Crystal record: Ba6Mn5O15 (R3)

The starting structure is that of Sr6Rh5O15 (R32), with Rh replaced by Mn, and Sr replaced by Ba.

VASP relaxed the atoms and the lattice in PBE+U, with PBE PAW potentials (O, Mn_pv, Ba_sv_GW), a 520 eV cutoff, Gaussian smearing of 0.05 eV, U = 3.9 eV on Mn d and 3×3×3 k-points along the computed cell's own vectors. r2SCAN was run once at that geometry, with no U, from the same starting spins. The spins are collinear and spin–orbit coupling is left out, so no moment has an orbital part. An atom's moment is the part within a sphere round it, so the atoms' moments needn't add up to the cell's. In a test, such moments on V to Ni lay typically 0.2 to 0.4 μB from measured ordered moments. In a test, a search of spin orders like the one below ended with antiparallel spins for three in four known antiferromagnets, and with parallel ones for seven in eight ferromagnets.

Computing times, on virtual CPUs of a shared server
Method | k-points | Work | Runs | Total CPU time
PBE+U (VASP) | 3×3×3 | 1 cell of 26 atoms, relaxed | 6 | 98 min
r2SCAN (VASP) | 3×3×3 | 1 cell of 26 atoms, fixed geometry | 1 | 47 min
A total includes any relaxation, mostly from another method's geometry, and further runs for band edges, spin states, other properties or references, whose cells and meshes can differ.

The relaxed crystal lies within 0.1 Å of the higher symmetry R32. In a test of crystals so near a higher symmetry, about one in twenty had stopped over 1 meV per atom short of its minimum. The PBE+U formation energy is against the pure elements, each relaxed by the same method but with no U on Mn. It includes the fitted corrections of Wang et al. (2021) that the Materials Project uses: −0.687 eV for each O and −1.668 eV for each Mn. In a test on known compounds, such values lay typically 0.05 eV per atom from measured enthalpies, and over 0.18 in one case of ten. It doesn't show whether the crystal is stable against other compounds.

The crystal is trigonal, R3 (No. 146, hexagonal axes), with a = 10.133 Å, c = 13.090 Å. These and the sites are of the conventional cell, and the computed one has 26 atoms.

Element | Site | Position | Spin moment in PBE+U (μB) | Spin moment in r2SCAN (μB)
O | 9b | 0.1554, 0.1473, 0.3752 | −0.02 | 0.04
O | 9b | 0.1478, 0.1557, 0.6253 | 0.06 | 0.03
O | 9b | 0.5208, 1/3, 0.3332 | 0.00 | 0.00
O | 9b | 0.0073, 0.1526, 0.1866 | 0.00 | −0.02
O | 9b | 0.5212, 0.1806, 0.1466 | 0.01 | 0.02
Mn | 3a | 0, 0, 0.9039 | 3.00 | 2.78
Mn | 3a | 0, 0, 0.0958 | −3.00 | −2.78
Mn | 3a | 0, 0, 0.7068 | −3.04 | −2.77
Mn | 3a | 0, 0, 0.2927 | 3.07 | 2.83
Mn | 3a | 0, 0, 0.5008 | 4.56 | 4.43
Ba | 9b | 0.0001, 0.3332, 0.3333 | 0.00 | 0.00
Ba | 9b | 0.3335, 0.3145, 0.1664 | 0.00 | 0.00

Net spin moment of the 26-atom cell: PBE+U gives 5.00 μB, r2SCAN gives 5.00 μB
Formation energy: PBE+U gives −2.573 eV/atom
Volume: PBE+U gives 14.92 Å³ per atom

In PBE+U the state given has antiparallel spins that don't cancel, and a gap at the computed k-points. Its spins started with sizes of 5 μB on Mn. The crystal was first relaxed from a start with parallel spins, and two other patterns of signs were then tried at that geometry. The lower lay 33 meV per atom of Mn below the first state, so it was relaxed in its turn and is the one given. The first had parallel spins, with a net moment of 17.00 μB for this cell. An order that wasn't tried may lie lower. The relaxation kept the symmetry of the atoms and their starting spins. Any distortions of under 0.02 Å were then averaged out. The crystal started in the space group R32 and ended in R3. That change may belong to this one state at 0 K, and need not be seen in a sample.